Crystal record: B8N3As4Sb (P3m1)

B8N3As4Sb was built from Ga8N3As4Sb (P3m1; itself made from GaAs by substitution) by replacing Ga by B.

The geometry is from r2SCAN (VASP, 520 eV cutoff) under symmetry constraints. Values from the machine-learned potential MACE-MPA-0 follow a separate relaxation.

Computing times, on virtual CPUs of a shared Intel Xeon server
Method | k-points | One run
r2SCAN (VASP) | 10×10×1 | 1.9 min on 2 CPUs
TM (VASP) | 10×10×1 | 4.6 min on 1 CPU
HSE06 (VASP) | 10×10×1 | 12 min on 16 CPUs
MACE-MPA-0 | n/a | under 1 s on 1 CPU
One run is the wall time to compute the 16-atom cell from scratch, at fixed geometry with those k-points, plus any analysis of its bands, orbitals and charges, which differs between methods. HSE06 (VASP) takes its exact exchange from every second k-point along each axis.

A machine-learned potential finds that this structure, once disturbed, distorts and gains at least 293 meV per atom.

The crystal is trigonal (P3m1). Its primitive cell in extended XYZ format, in Å:
16
Lattice="3.1734 0 0 -1.5867 2.7482 0 0 0 20.9503" pbc="T T T"
N 1.587 0.916 1.662
N 1.587 0.916 12.682
N 1.587 0.916 17.644
B 1.587 0.916 4.976
B 0 0 2.156
B 1.587 0.916 11.138
B 0 0 7.789
B 1.587 0.916 16.059
B 0 0 13.202
B 1.587 0.916 0.069
B 0 0 18.16
As 0 0 4.227
As 1.587 0.916 7.048
As 0 0 15.249
As 0 0 20.212
Sb 0 0 10.051

At 0 K, MACE-MPA-0 finds it unstable, with imaginary vibration at the zone centre (down to 59i cm⁻¹). In r2SCAN it is unstable against its elements.

Formation energy (eV/atom): r2SCAN gives 0.291, MACE-MPA-0 gives 0.255
Volume per atom (Å³): r2SCAN gives 11.42, MACE-MPA-0 gives 11.67

It has no band gap in r2SCAN.